Relaxed structures: SnSiO4

Films of SnSiO4 were cut with (001) or (100) faces. Each has the bulk's composition, and bare surfaces. Indices refer to the conventional cell of the ordered crystal (P21). The in-plane lattice was held at the bulk's, and all atoms relaxed.

The (001) surface of SnSiO4 (P21), 9.4 Å film, relaxed in PBE (VASP):
24
Lattice="5.3236 0 0 0 8.9731 0 0 0 22.1463" pbc="T T F"
O 2.211 6.49 7.504
O 5.235 8.79 8.082
O 1.671 3.832 8.49
Si 2.446 5.292 8.623
O 4.047 5.09 8.844
Sn 1.428 7.788 8.857
O 2.839 0.073 9.44
Si 4.413 0.463 9.373
O 4.59 2.064 9.451
Sn 0.034 3.853 9.598
O 1.596 6.015 9.905
O 5.312 8.574 10.551
O 0.009 4.087 11.595
O 3.724 1.528 12.241
Sn 5.287 8.34 12.549
O 2.481 4.56 12.707
O 0.731 6.551 12.695
Si 0.908 4.949 12.773
O 1.274 0.604 13.302
Sn 3.892 3.302 13.289
Si 2.874 0.806 13.523
O 3.65 8.319 13.656
O 0.085 4.303 14.065
O 3.109 2.003 14.642
